Relaxed structures: FePd8

Films of FePd8 were cut with (100) or (110) faces. Each has the bulk's composition, and bare surfaces. Indices refer to the conventional cell of the ordered crystal (I4/mmm). On the cubic axes of the simpler crystal in which Fe and Pd aren't told apart, (100) is of the type {110} and (110) is of the type {100}. The in-plane lattice was held at the bulk's, and all atoms relaxed.

The (100) surface of FePd8 (I4/mmm), 8.2 Å film, spin-polarized, relaxed in r2SCAN:
18
Lattice="8.2532 0 0 0 3.8799 0 0 0 19.8812" pbc="T T F"
Pd 0 0 6.58
Pd 2.805 0 6.573
Pd 5.448 0 6.573
Pd 1.401 1.94 7.874
Fe 4.127 1.94 7.884
Pd 6.852 1.94 7.874
Pd 2.778 0 9.198
Pd 5.475 0 9.198
Pd 0 0 9.304
Pd 4.127 1.94 10.577
Pd 1.348 1.94 10.683
Pd 6.905 1.94 10.683
Fe 0 0 11.997
Pd 2.726 0 12.008
Pd 5.527 0 12.008
Pd 1.321 1.94 13.308
Pd 4.127 1.94 13.302
Pd 6.932 1.94 13.308

The (100) surface of FePd8 (I4/mmm), 8.2 Å film, spin-polarized, relaxed in PBEsol:
18
Lattice="8.1872 0 0 0 3.8396 0 0 0 19.8812" pbc="T T F"
Pd 0 0 6.608
Pd 2.779 0 6.595
Pd 5.408 0 6.595
Pd 1.39 1.92 7.881
Fe 4.094 1.92 7.894
Pd 6.798 1.92 7.881
Pd 2.753 0 9.211
Pd 5.434 0 9.211
Pd 0 0 9.309
Pd 4.094 1.92 10.573
Pd 1.34 1.92 10.67
Pd 6.847 1.92 10.67
Fe 0 0 11.987
Pd 2.704 0 12
Pd 5.483 0 12
Pd 1.315 1.92 13.286
Pd 4.094 1.92 13.273
Pd 6.872 1.92 13.286

The (110) surface of FePd8 (I4/mmm), 11.6 Å film, spin-polarized, relaxed in r2SCAN:
18
Lattice="3.8799 0 0 -1.94 5.8359 0 0 0 22.6075" pbc="T T F"
Pd 0 0 6.503
Pd 1.94 1.91 6.506
Pd 0 3.926 6.506
Fe 1.94 0 8.356
Pd 0 1.906 8.394
Pd 1.94 3.93 8.394
Pd 0 0 10.283
Pd 1.94 1.917 10.313
Pd 0 3.919 10.313
Pd 1.94 0 12.324
Pd 0 1.917 12.295
Pd 1.94 3.919 12.295
Pd 1.94 1.906 14.213
Pd 0 3.93 14.213
Fe 0 0 14.251
Pd 1.94 0 16.104
Pd 0 1.91 16.102
Pd 1.94 3.926 16.102

The (110) surface of FePd8 (I4/mmm), 11.6 Å film, spin-polarized, relaxed in PBEsol:
18
Lattice="3.8396 0 0 -1.9198 5.7892 0 0 0 22.6075" pbc="T T F"
Pd 0 0 6.542
Pd 1.92 1.897 6.544
Pd 0 3.892 6.544
Fe 1.92 0 8.384
Pd 0 1.892 8.414
Pd 1.92 3.897 8.414
Pd 0 0 10.297
Pd 1.92 1.906 10.321
Pd 0 3.884 10.321
Pd 1.92 0 12.311
Pd 0 1.906 12.287
Pd 1.92 3.884 12.287
Fe 0 0 14.223
Pd 1.92 1.892 14.194
Pd 0 3.897 14.194
Pd 1.92 0 16.065
Pd 0 1.897 16.064
Pd 1.92 3.892 16.064
